Zr3Au2Ga (P4/mmm)

This crystal was modelled from Zr3Au2In (P4/mmm) by replacing In by Ga.

How was it computed?
r2SCAN: meta-GGA DFT (our DFT code), gave the structure
HSE06: hybrid DFT (our DFT code), relaxed for itself

Computing times, on virtual CPUs of a shared AMD EPYC server
Method | k-points | One run
r2SCAN (our DFT code) | 13×13×3 | 33 s on 1 CPU
OFR2 (VASP) | 13×13×3 | not given
r2SCAN+rVV10+SOC (our DFT code) | 13×13×3 | 63 s on 1 CPU
HSE06 (our DFT code) | 11×11×3 | 32 s on 6 CPUs
HSE03+SOC (our DFT code) | 11×11×3 | 82 s on 16 CPUs
One run is the wall time to compute the 6-atom cell from scratch, at fixed geometry with those k-points, plus any analysis of its bands, orbitals and charges, which differs between methods.

The plasma energy is the unscreened one, from the bands' slopes on the Fermi surface, which was sampled on a fine grid of its own, and not on the k-mesh. It is not the plasmon's energy, which is shifted by transitions between bands. Among metals that have been measured, Drude fits to optical data mostly come within 10% of such values for simple and noble metals. They are up to about 40% lower for transition metals and their compounds, and lower still for strongly correlated ones. The mean over directions is a root mean square, and can be far from the value in any one direction: here the values in the basal plane and along c differ by a factor of up to 1.9. Spin-orbit coupling can matter with Au: in tests on metals with 5d elements, it lowered the plasma energy by 5% typically and 17% at most. The resistivity is only the part that phonons cause in a perfect, ordered crystal, by the Boltzmann equation with harmonic phonons and no thermal expansion. In tests, half of 74 compounds measured 1.1 to 2 times r2SCAN's value, or 1.2 to 2.1 times PBEsol's, in part from their defects. A quarter measured more, carbides often several times as much, and a few about a third less than was computed. Spin-orbit coupling is left out, and can matter with Au: in tests with Ta, W, Re, Ir and Pt, leaving it out put the resistivity 4 to 36% low. The mean over directions is the inverse of the mean conductivity, and is near a polycrystal's value. HSE06 tends to make a metal's bands too wide and its moments too large, so a GGA is often nearer to measurement.

Where are the atoms?
data_Zr3Au2Ga
_symmetry_space_group_name_H-M 'P4/mmm'
_symmetry_Int_Tables_number 123
_cell_length_a 3.061
_cell_length_b 3.061
_cell_length_c 12.246
_cell_angle_alpha 90
_cell_angle_beta 90
_cell_angle_gamma 90
loop_
_atom_site_label
_atom_site_fract_x
_atom_site_fract_y
_atom_site_fract_z
Zr1 0 0 0
Zr2 0 0 0.3396
Ga1 0.5 0.5 0.5
Au1 0.5 0.5 0.168

What does the calculation predict?
Property | r2SCAN | HSE06
Formation energy (eV/atom) | −0.566 | −0.527
Volume per atom (Å³) | 19.12 | 19.09
Resistivity from phonons at 300 K (mean over directions), in μΩ cm | 26.6 | n/a
Drude plasma energy (mean over directions), in eV | 5.28 | n/a

It has no band gap in r2SCAN, and the states at the Fermi level are mainly Zr d. It has none in HSE06 or HSE03+SOC either.

What is known of its stability?
At 0 K, r2SCAN finds no imaginary vibration in a supercell of 192 atoms, though HSE06 finds almost no stiffness against one strain.